Relaxed structures: BaSc2S3

In BaSc2S3, one Sc atom in 8 was replaced by In or Ta. All runs used one cell of 24 atoms, in which the atoms and the lattice relaxed.

BaSc2S3 (P-3m1), relaxed in PBEsol (our DFT code):
{"group": "P-3m1", "cell": {"a": 3.795, "c": 9.92}, "sites": [["Ba", "1a", 0, 0, 0], ["S", "1b", 0, 0, 0.5], ["S", "2d", "1/3", "2/3", 0.2145], ["Sc", "2d", "1/3", "2/3", 0.6461]]}

BaSc2S3 (P-3m1), relaxed in r2SCAN (VASP):
{"group": "P-3m1", "cell": {"a": 3.853, "c": 10.055}, "sites": [["Ba", "1a", 0, 0, 0], ["S", "1b", 0, 0, 0.5], ["S", "2d", "1/3", "2/3", 0.2148], ["Sc", "2d", "1/3", "2/3", 0.6464]]}

BaSc2S3 (P-3m1), relaxed in MS-PBEl (VASP):
{"group": "P-3m1", "cell": {"a": 3.88, "c": 10.063}, "sites": [["Ba", "1a", 0, 0, 0], ["S", "1b", 0, 0, 0.5], ["S", "2d", "1/3", "2/3", 0.2143], ["Sc", "2d", "1/3", "2/3", 0.6461]]}

BaSc2S3 (P-3m1), relaxed in HSE06 (our DFT code):
{"group": "P-3m1", "cell": {"a": 3.831, "c": 10.009}, "sites": [["Ba", "1a", 0, 0, 0], ["S", "1b", 0, 0, 0.5], ["S", "2d", "1/3", "2/3", 0.7848], ["Sc", "2d", "1/3", "2/3", 0.3535]]}

BaSc2S3 (P-3m1), relaxed in optB88-vdW (CP2K):
{"group": "P-3m1", "cell": {"a": 3.85, "c": 10.144}, "sites": [["Ba", "1a", 0, 0, 0], ["S", "1b", 0, 0, 0.5], ["S", "2d", "1/3", "2/3", 0.7814], ["Sc", "2d", "1/3", "2/3", 0.3551]]}

In substituting for Sc in BaSc2S3 (P-3m1), 1 in 8, relaxed in PBEsol (our DFT code):
{"group": "P3m1", "cell": {"a": 7.757, "c": 9.856}, "sites": [["Ba", "1b", "1/3", "2/3", 0.9887], ["Ba", "3d", 0.3342, 0.1671, 0.9999], ["In", "1a", 0, 0, 0.3417], ["S", "1a", 0, 0, 0.7838], ["S", "1b", "1/3", "2/3", 0.502], ["S", "1c", "2/3", "1/3", 0.2148], ["S", "3d", 0.0004, 0.5002, 0.7867], ["S", "3d", 0.1775, 0.3551, 0.2102], ["S", "3d", 0.3494, 0.1747, 0.5047], ["Sc", "1c", "2/3", "1/3", 0.6573], ["Sc", "3d", 0.0015, 0.5008, 0.3551], ["Sc", "3d", 0.1682, 0.3365, 0.6473]]}

In substituting for Sc in BaSc2S3 (P-3m1), 1 in 8, relaxed in r2SCAN (VASP):
{"group": "P3m1", "cell": {"a": 7.879, "c": 10.004}, "sites": [["Ba", "1b", "1/3", "2/3", 0.9896], ["Ba", "3d", 0.3337, 0.1669, 0.0001], ["In", "1a", 0, 0, 0.3464], ["S", "1a", 0, 0, 0.7824], ["S", "1b", "1/3", "2/3", 0.5012], ["S", "1c", "2/3", "1/3", 0.2144], ["S", "3d", 0.0014, 0.5007, 0.7867], ["S", "3d", 0.1772, 0.3543, 0.2091], ["S", "3d", 0.3559, 0.1779, 0.5064], ["Sc", "1c", "2/3", "1/3", 0.6588], ["Sc", "3d", 0.0028, 0.5014, 0.3534], ["Sc", "3d", 0.1683, 0.3365, 0.6467]]}

In substituting for Sc in BaSc2S3 (P-3m1), 1 in 8, relaxed in HSE06 (our DFT code):
{"group": "P3m1", "cell": {"a": 7.852, "c": 9.959}, "sites": [["Ba", "1b", "1/3", "2/3", 0.9897], ["Ba", "3d", 0.3338, 0.1669, 0.9998], ["In", "1a", 0, 0, 0.3483], ["S", "1a", 0, 0, 0.7807], ["S", "1b", "1/3", "2/3", 0.5008], ["S", "1c", "2/3", "1/3", 0.2149], ["S", "3d", 0.0027, 0.5014, 0.7862], ["S", "3d", 0.1774, 0.3549, 0.2088], ["S", "3d", 0.3602, 0.1801, 0.5078], ["Sc", "1c", "2/3", "1/3", 0.6611], ["Sc", "3d", 0.0042, 0.5021, 0.3531], ["Sc", "3d", 0.1686, 0.3373, 0.6458]]}

In substituting for Sc in BaSc2S3 (P-3m1), 1 in 8, relaxed in optB88-vdW (CP2K):
{"group": "P3m1", "cell": {"a": 7.899, "c": 10.044}, "sites": [["Ba", "1b", "1/3", "2/3", 0.9883], ["Ba", "3d", 0.3335, 0.1668, 0.0004], ["In", "1a", 0, 0, 0.3478], ["S", "1a", 0, 0, 0.7788], ["S", "1b", "1/3", "2/3", 0.5015], ["S", "1c", "2/3", "1/3", 0.2179], ["S", "3d", 0.0016, 0.5008, 0.7838], ["S", "3d", 0.1784, 0.3568, 0.211], ["S", "3d", 0.3574, 0.1787, 0.5073], ["Sc", "1c", "2/3", "1/3", 0.6588], ["Sc", "3d", 0.0033, 0.5017, 0.3546], ["Sc", "3d", 0.1683, 0.3366, 0.6451]]}

Ta substituting for Sc in BaSc2S3 (P-3m1), 1 in 8, relaxed in PBEsol (our DFT code):
24
Lattice="7.5777 0.0017 0.0042 -3.7873 6.5404 -0.0021 0.0054 -0.0001 9.8585" pbc="T T T"
Ba 7.552 0.002 0.044
Ba 1.881 3.256 0.01
Ba 5.668 3.259 0.017
Ba 3.776 0.024 0.057
S -0.007 4.349 2.083
S 3.773 4.341 2.121
S 1.802 1.116 2.203
S 5.744 1.142 2.246
Sc 3.721 2.186 3.507
Sc 1.834 5.35 3.503
Sc -1.856 5.353 3.494
Ta 0.042 2.389 3.643
S -0.007 0.062 4.848
S 5.65 3.262 4.939
S -0.017 6.534 4.932
S 1.929 3.29 4.971
Sc 1.847 1.138 6.335
Sc 5.709 1.125 6.34
Sc 0.005 4.299 6.301
Sc 3.771 4.34 6.372
S -1.902 5.461 7.736
S 1.882 5.466 7.747
S -0.014 2.17 7.762
S 3.783 2.166 7.756
